Relaxed structures: TaNb3Al12

In TaNb3Al12, one Al atom in 24 (site 1 of 6) was replaced by Ni, Ga or Ge. All runs used one cell of 32 atoms, in which the atoms and the lattice relaxed.

TaNb3Al12 (P2/m), relaxed in r2SCAN+D3(BJ):
{"group": "P2/m", "cell": {"a": 5.038, "b": 5.394, "c": 9.142, "beta": 94.63}, "sites": [["Al", "1b", 0, 0.5, 0], ["Al", "1h", 0.5, 0.5, 0.5], ["Al", "2j", 0.5, 0.2502, 0], ["Al", "2k", 0, 0.2495, 0.5], ["Al", "2m", 0.2504, 0, 0.7506], ["Al", "4o", 0.2506, 0.2498, 0.2504], ["Nb", "1a", 0, 0, 0], ["Nb", "2n", 0.2493, 0.5, 0.7501], ["Ta", "1g", 0.5, 0, 0.5]]}

TaNb3Al12 (P2/m), relaxed in HSE06:
{"group": "P2/m", "cell": {"a": 5.069, "b": 5.415, "c": 9.185, "beta": 94.49}, "sites": [["Al", "1b", 0, 0.5, 0], ["Al", "1h", 0.5, 0.5, 0.5], ["Al", "2j", 0.5, 0.2502, 0], ["Al", "2k", 0, 0.2497, 0.5], ["Al", "2m", 0.2501, 0, 0.7507], ["Al", "4o", 0.2505, 0.2499, 0.2502], ["Nb", "1a", 0, 0, 0], ["Nb", "2n", 0.2494, 0.5, 0.7502], ["Ta", "1g", 0.5, 0, 0.5]]}

TaNb3Al12 (P2/m), relaxed in HSEsol:
{"group": "P2/m", "cell": {"a": 5.044, "b": 5.388, "c": 9.138, "beta": 94.48}, "sites": [["Al", "1b", 0, 0.5, 0], ["Al", "1h", 0.5, 0.5, 0.5], ["Al", "2j", 0.5, 0.2502, 0], ["Al", "2k", 0, 0.2496, 0.5], ["Al", "2m", 0.2501, 0, 0.7507], ["Al", "4o", 0.2505, 0.2499, 0.2502], ["Nb", "1a", 0, 0, 0], ["Nb", "2n", 0.2494, 0.5, 0.7502], ["Ta", "1g", 0.5, 0, 0.5]]}

Ni substituting for Al (site 1 of 6) in TaNb3Al12 (P2/m), 1 in 24, spin-polarized, relaxed in r2SCAN:
32
Lattice="-5.0592 5.4121 0.0031 -5.0592 -5.4121 0.0031 4.3423 0 9.1419" pbc="T T T"
Al -5.044 -2.705 0.021
Al -2.53 -1.362 0.006
Al -7.556 -1.334 0.045
Nb -10.112 0 0.008
Al -7.556 1.334 0.045
Al -2.53 1.362 0.006
Al -5.044 2.705 0.021
Al -3.924 -4.071 2.294
Nb -1.439 -2.692 2.287
Al -4.019 -1.338 2.285
Ni -6.532 0 2.324
Al -1.445 0 2.28
Al -4.019 1.338 2.285
Nb -1.439 2.692 2.287
Al -3.924 4.071 2.294
Al -5.444 -1.334 4.534
Al -5.444 1.334 4.534
Al -2.901 -2.706 4.554
Al -0.358 -1.358 4.565
Ta -2.895 0 4.569
Ta 2.168 0 4.574
Al -0.358 1.358 4.565
Al -2.901 2.706 4.554
Al -1.798 -4.056 6.848
Al -1.798 4.056 6.848
Nb 0.725 -2.703 6.856
Al -1.81 -1.355 6.862
Al -4.329 0 6.866
Al 0.729 0 6.864
Al -1.81 1.355 6.862
Nb 0.725 2.703 6.856
Nb -0.711 0 9.137

Ni substituting for Al (site 1 of 6) in TaNb3Al12 (P2/m), 1 in 24, spin-polarized, relaxed in PBEsol:
32
Lattice="-5.0523 5.3947 -0.0012 -5.0523 -5.3947 -0.0012 4.3441 0 9.1265" pbc="T T T"
Al -5.031 -2.698 0.019
Al -2.524 -1.36 0.005
Al -7.538 -1.325 0.046
Nb -10.096 0 0
Al -7.538 1.325 0.046
Al -2.524 1.36 0.005
Al -5.031 2.698 0.019
Al -3.909 -4.058 2.287
Nb -1.433 -2.69 2.281
Al -4.019 -1.329 2.273
Ni -6.562 0 2.306
Al -1.439 0 2.273
Al -4.019 1.329 2.273
Nb -1.433 2.69 2.281
Al -3.909 4.058 2.287
Al -2.896 -2.695 4.541
Al -5.437 -1.327 4.514
Al -5.437 1.327 4.514
Al -2.896 2.695 4.541
Al -0.352 -1.356 4.555
Ta -2.888 0 4.554
Ta 2.168 0 4.568
Al -0.352 1.356 4.555
Al -1.787 -4.042 6.833
Nb 0.73 -2.691 6.843
Al -1.801 -1.351 6.849
Al -4.316 0 6.849
Al -1.801 1.351 6.849
Nb 0.73 2.691 6.843
Al -1.787 4.042 6.833
Al 0.733 0 6.851
Nb -0.698 0 9.117

Ni substituting for Al (site 1 of 6) in TaNb3Al12 (P2/m), 1 in 24, spin-polarized, relaxed in HSE06:
32
Lattice="-5.0694 5.4107 -0.0041 -5.0694 -5.4107 -0.0041 4.364 0 9.1482" pbc="T T T"
Al -5.054 -2.705 0.015
Al -2.533 -1.359 0.004
Al -7.571 -1.338 0.035
Nb -10.13 0 -0.006
Al -7.571 1.338 0.035
Al -2.533 1.359 0.004
Al -5.054 2.705 0.015
Al -3.931 -4.07 2.291
Nb -1.441 -2.671 2.285
Al -4.022 -1.34 2.275
Ni -6.519 0 2.296
Al -1.442 0 2.277
Al -4.022 1.34 2.275
Nb -1.441 2.671 2.285
Al -3.931 4.07 2.291
Al -2.902 -2.705 4.55
Al -5.453 -1.337 4.526
Al -5.453 1.337 4.526
Al -2.902 2.705 4.55
Al -0.355 -1.356 4.565
Ta -2.897 0 4.566
Ta 2.172 0 4.59
Al -0.355 1.356 4.565
Al -1.793 -4.057 6.85
Al -1.793 4.057 6.85
Nb 0.736 -2.705 6.858
Al -1.803 -1.354 6.86
Al -4.331 0 6.863
Al 0.738 0 6.868
Al -1.803 1.354 6.86
Nb 0.736 2.705 6.858
Nb -0.696 0 9.127

Ni substituting for Al (site 1 of 6) in TaNb3Al12 (P2/m), 1 in 24, spin-polarized, relaxed in HSEsol:
32
Lattice="-5.0432 5.3825 -0.0046 -5.0432 -5.3825 -0.0046 4.3425 0 9.1004" pbc="T T T"
Al -5.028 -2.692 0.014
Al -2.52 -1.353 0.004
Al -7.531 -1.33 0.036
Nb -10.078 0 -0.008
Al -7.531 1.33 0.036
Al -2.52 1.353 0.004
Al -5.028 2.692 0.014
Al -3.908 -4.05 2.278
Nb -1.433 -2.66 2.272
Al -4.003 -1.332 2.263
Ni -6.486 0 2.285
Al -1.435 0 2.266
Al -4.003 1.332 2.263
Nb -1.433 2.66 2.272
Al -3.908 4.05 2.278
Al -2.887 -2.69 4.525
Al -5.425 -1.329 4.499
Al -0.352 -1.35 4.54
Ta -2.881 0 4.542
Al -5.425 1.329 4.499
Al -0.352 1.35 4.54
Al -2.887 2.69 4.525
Ta 2.163 0 4.562
Al -1.783 -4.035 6.813
Nb 0.733 -2.69 6.821
Al -1.793 -1.347 6.824
Al -4.307 0 6.825
Al 0.735 0 6.831
Al -1.793 1.347 6.824
Nb 0.733 2.69 6.821
Al -1.783 4.035 6.813
Nb -0.693 0 9.082

Ga substituting for Al (site 1 of 6) in TaNb3Al12 (P2/m), 1 in 24, relaxed in r2SCAN:
32
Lattice="-5.0691 5.4201 0.0039 -5.0691 -5.4201 0.0039 4.3493 0 9.1573" pbc="T T T"
Al -5.073 -2.708 0.004
Al -2.537 -1.356 0.003
Nb -5.075 0 0.013
Al -2.537 1.356 0.003
Al -5.073 2.708 0.004
Al -3.988 -4.064 2.293
Nb -6.512 -2.699 2.294
Al -3.97 -1.356 2.3
Ga -6.517 0 2.294
Al -1.449 0 2.286
Al -3.97 1.356 2.3
Nb -6.512 2.699 2.294
Al -3.988 4.064 2.293
Al -2.891 -2.712 4.582
Al -5.421 -1.354 4.59
Al -0.358 -1.352 4.58
Ta -7.958 0 4.577
Ta -2.891 0 4.583
Al -5.421 1.354 4.59
Al -0.358 1.352 4.58
Al -2.891 2.712 4.582
Al -1.811 -4.067 6.867
Nb 0.723 -2.707 6.871
Al -1.809 -1.354 6.869
Al -4.34 0 6.879
Al 0.729 0 6.874
Al -1.809 1.354 6.869
Nb 0.723 2.707 6.871
Al -1.811 4.067 6.867
Al -3.262 -1.358 9.158
Nb 4.345 0 9.156
Al -3.262 1.358 9.158

Ga substituting for Al (site 1 of 6) in TaNb3Al12 (P2/m), 1 in 24, relaxed in PBEsol:
32
Lattice="-5.0615 5.4063 0.0005 -5.0615 -5.4063 0.0005 4.3489 0 9.1404" pbc="T T T"
Al -5.065 -2.701 0.001
Al -2.533 -1.352 0.001
Nb -5.068 0 0.01
Al -2.533 1.352 0.001
Al -5.065 2.701 0.001
Al -3.979 -4.054 2.284
Nb -6.501 -2.692 2.284
Al -3.964 -1.352 2.291
Ga -6.504 0 2.284
Al -1.444 0 2.28
Al -3.964 1.352 2.291
Nb -6.501 2.692 2.284
Al -3.979 4.054 2.284
Al -2.884 -2.705 4.57
Al -5.411 -1.351 4.575
Al -0.354 -1.349 4.569
Ta -7.942 0 4.561
Ta -2.883 0 4.571
Al -0.354 1.349 4.569
Al -5.411 1.351 4.575
Al -2.884 2.705 4.57
Al -1.804 -4.056 6.852
Nb 0.727 -2.701 6.857
Al -1.802 -1.351 6.854
Al -4.33 0 6.862
Al 0.731 0 6.86
Al -1.802 1.351 6.854
Nb 0.727 2.701 6.857
Al -1.804 4.056 6.852
Al -3.25 -1.353 9.138
Nb 4.345 0 9.139
Al -3.25 1.353 9.138

Ga substituting for Al (site 1 of 6) in TaNb3Al12 (P2/m), 1 in 24, relaxed in HSE06:
32
Lattice="-5.072 5.4139 -0.0015 -5.072 -5.4139 -0.0015 4.3615 0 9.1582" pbc="T T T"
Al -5.075 -2.705 -0.002
Al -2.538 -1.354 0
Nb -5.077 0 0.006
Nb -0.003 0 -0.001
Al -2.538 1.354 0
Al -5.075 2.705 -0.002
Al -3.988 -4.059 2.287
Nb -6.514 -2.699 2.286
Al -3.971 -1.355 2.293
Ga -6.516 0 2.284
Al -1.445 0 2.282
Al -3.971 1.355 2.293
Nb -6.514 2.699 2.286
Al -3.988 4.059 2.287
Al -2.888 -2.709 4.577
Al -5.42 -1.354 4.582
Al -0.353 -1.351 4.578
Ta -7.959 0 4.569
Ta -2.888 0 4.578
Al -5.42 1.354 4.582
Al -0.353 1.351 4.578
Al -2.888 2.709 4.577
Al -1.805 -4.062 6.864
Nb 0.732 -2.705 6.869
Al -1.802 -1.352 6.866
Al -4.337 0 6.873
Al 0.735 0 6.874
Al -1.802 1.352 6.866
Nb 0.732 2.705 6.869
Al -1.805 4.062 6.864
Al -3.253 -1.356 9.151
Al -3.253 1.356 9.151

Ga substituting for Al (site 1 of 6) in TaNb3Al12 (P2/m), 1 in 24, relaxed in HSEsol:
32
Lattice="-5.0461 5.3854 -0.002 -5.0461 -5.3854 -0.002 4.3403 0 9.1109" pbc="T T T"
Al -5.049 -2.691 -0.002
Al -2.525 -1.347 0
Nb -5.052 0 0.007
Al -2.525 1.347 0
Al -5.049 2.691 -0.002
Al -3.966 -4.038 2.274
Nb -6.481 -2.682 2.273
Al -3.951 -1.347 2.281
Ga -6.483 0 2.271
Al -1.438 0 2.27
Al -3.951 1.347 2.281
Nb -6.481 2.682 2.273
Al -3.966 4.038 2.274
Ta -7.917 0 4.542
Al -2.873 -2.695 4.553
Al -5.392 -1.346 4.557
Al -0.351 -1.344 4.553
Ta -2.873 0 4.554
Al -5.392 1.346 4.557
Al -0.351 1.344 4.553
Al -2.873 2.695 4.553
Al -1.795 -4.04 6.828
Nb 0.729 -2.691 6.833
Al -1.792 -1.345 6.83
Al -4.314 0 6.837
Al 0.732 0 6.838
Al -1.792 1.345 6.83
Nb 0.729 2.691 6.833
Al -1.795 4.04 6.828
Al -3.235 -1.348 9.105
Nb 4.337 0 9.11
Al -3.235 1.348 9.105

Ge substituting for Al (site 1 of 6) in TaNb3Al12 (P2/m), 1 in 24, relaxed in r2SCAN:
32
Lattice="-5.0699 5.4195 0.0016 -5.0699 -5.4195 0.0016 4.3543 0 9.1581" pbc="T T T"
Al -2.541 -1.356 0
Nb -5.092 0 0.04
Al -2.541 1.356 0
Al -4.008 -4.06 2.281
Nb -6.512 -2.668 2.29
Al -3.948 -1.359 2.308
Ge -6.518 0 2.292
Al -1.448 0 2.285
Al -3.948 1.359 2.308
Nb -6.512 2.668 2.29
Al -4.008 4.06 2.281
Ta -7.941 0 4.544
Al -2.882 -2.712 4.587
Al -5.401 -1.357 4.6
Al -0.352 -1.351 4.58
Ta -2.88 0 4.584
Al -5.401 1.357 4.6
Al -0.352 1.351 4.58
Al -2.882 2.712 4.587
Al -1.811 -4.067 6.864
Nb 0.726 -2.705 6.871
Al -1.805 -1.353 6.869
Al -4.337 0 6.876
Al 0.733 0 6.873
Al -1.805 1.353 6.869
Nb 0.726 2.705 6.871
Al -1.811 4.067 6.864
Al -3.277 -1.36 9.142
Al -3.277 1.36 9.142
Al -0.727 -2.707 9.153
Nb 4.341 0 9.155
Al -0.727 2.707 9.153

Ge substituting for Al (site 1 of 6) in TaNb3Al12 (P2/m), 1 in 24, relaxed in PBEsol:
32
Lattice="-5.0629 5.4052 -0.0026 -5.0629 -5.4052 -0.0026 4.3557 0 9.1423" pbc="T T T"
Al -2.537 -1.352 -0.002
Nb -5.085 0 0.037
Al -2.537 1.352 -0.002
Al -3.999 -4.05 2.272
Nb -6.501 -2.659 2.279
Al -3.943 -1.355 2.299
Ge -6.505 0 2.281
Al -1.443 0 2.279
Al -3.943 1.355 2.299
Nb -6.501 2.659 2.279
Al -3.999 4.05 2.272
Ta -7.926 0 4.527
Al -2.875 -2.705 4.574
Al -5.391 -1.353 4.585
Al -0.348 -1.349 4.57
Ta -2.872 0 4.573
Al -0.348 1.349 4.57
Al -5.391 1.353 4.585
Al -2.875 2.705 4.574
Al -1.802 -4.056 6.848
Al -1.802 4.056 6.848
Nb 0.73 -2.699 6.857
Al -1.797 -1.35 6.854
Al -4.327 0 6.858
Al 0.736 0 6.859
Al -1.797 1.35 6.854
Nb 0.73 2.699 6.857
Al -0.718 -2.7 9.134
Al -3.264 -1.355 9.122
Nb 4.343 0 9.138
Al -3.264 1.355 9.122
Al -0.718 2.7 9.134

Ge substituting for Al (site 1 of 6) in TaNb3Al12 (P2/m), 1 in 24, relaxed in r2SCAN+D3(BJ):
32
Lattice="-5.0421 5.3912 0.0022 -5.0421 -5.3912 0.0022 4.3293 0 9.1083" pbc="T T T"
Al -2.527 -1.349 0.001
Nb -5.064 0 0.04
Al -2.527 1.349 0.001
Al -3.986 -4.039 2.269
Nb -6.477 -2.655 2.279
Al -3.928 -1.352 2.295
Ge -6.482 0 2.28
Al -1.441 0 2.273
Al -3.928 1.352 2.295
Nb -6.477 2.655 2.279
Al -3.986 4.039 2.269
Ta -7.898 0 4.521
Al -2.867 -2.698 4.563
Al -5.373 -1.35 4.576
Al -0.351 -1.344 4.555
Ta -2.865 0 4.56
Al -5.373 1.35 4.576
Al -0.351 1.344 4.555
Al -2.867 2.698 4.563
Al -1.801 -4.046 6.827
Nb 0.722 -2.691 6.834
Al -1.796 -1.346 6.833
Al -4.314 0 6.84
Al 0.728 0 6.836
Al -1.796 1.346 6.833
Nb 0.722 2.691 6.834
Al -1.801 4.046 6.827
Al -0.724 -2.694 9.104
Al -3.259 -1.353 9.094
Nb 4.317 0 9.105
Al -3.259 1.353 9.094
Al -0.724 2.694 9.104

Ge substituting for Al (site 1 of 6) in TaNb3Al12 (P2/m), 1 in 24, relaxed in HSE06:
32
Lattice="-5.0721 5.4127 -0.004 -5.0721 -5.4127 -0.004 4.3662 0 9.157" pbc="T T T"
Al -2.542 -1.355 -0.003
Nb -5.094 0 0.035
Al -2.542 1.355 -0.003
Al -4.006 -4.055 2.274
Nb -6.513 -2.664 2.281
Al -3.95 -1.357 2.3
Ge -6.516 0 2.281
Al -1.445 0 2.28
Al -3.95 1.357 2.3
Nb -6.513 2.664 2.281
Al -4.006 4.055 2.274
Ta -7.94 0 4.532
Al -2.879 -2.709 4.58
Al -5.399 -1.356 4.59
Al -0.347 -1.351 4.577
Ta -2.875 0 4.578
Al -5.399 1.356 4.59
Al -0.347 1.351 4.577
Al -2.879 2.709 4.58
Al -1.803 -4.061 6.859
Nb 0.735 -2.702 6.868
Al -1.797 -1.352 6.864
Al -4.333 0 6.868
Al 0.739 0 6.871
Al -1.797 1.352 6.864
Nb 0.735 2.702 6.868
Al -1.803 4.061 6.859
Al -0.716 -2.703 9.147
Al -3.268 -1.358 9.134
Al -3.268 1.358 9.134
Al -0.716 2.703 9.147
Nb 4.353 0 9.154

Ge substituting for Al (site 1 of 6) in TaNb3Al12 (P2/m), 1 in 24, relaxed in HSEsol:
32
Lattice="-5.0465 5.3844 -0.0047 -5.0465 -5.3844 -0.0047 4.3454 0 9.1105" pbc="T T T"
Al -2.529 -1.348 -0.003
Nb -5.069 0 0.036
Al -2.529 1.348 -0.003
Al -3.985 -4.034 2.261
Nb -6.48 -2.649 2.268
Al -3.93 -1.35 2.288
Ge -6.483 0 2.269
Al -1.437 0 2.269
Al -3.93 1.35 2.288
Nb -6.48 2.649 2.268
Al -3.985 4.034 2.261
Ta -7.898 0 4.506
Al -2.864 -2.694 4.556
Al -5.371 -1.348 4.565
Al -0.345 -1.344 4.553
Ta -2.86 0 4.554
Al -5.371 1.348 4.565
Al -0.345 1.344 4.553
Al -2.864 2.694 4.556
Al -1.793 -4.04 6.823
Nb 0.732 -2.688 6.833
Al -1.787 -1.345 6.829
Al -4.31 0 6.832
Al 0.736 0 6.835
Al -1.787 1.345 6.829
Nb 0.732 2.688 6.833
Al -1.793 4.04 6.823
Al -0.711 -2.69 9.1
Al -3.249 -1.351 9.087
Nb 4.332 0 9.107
Al -3.249 1.351 9.087
Al -0.711 2.69 9.1
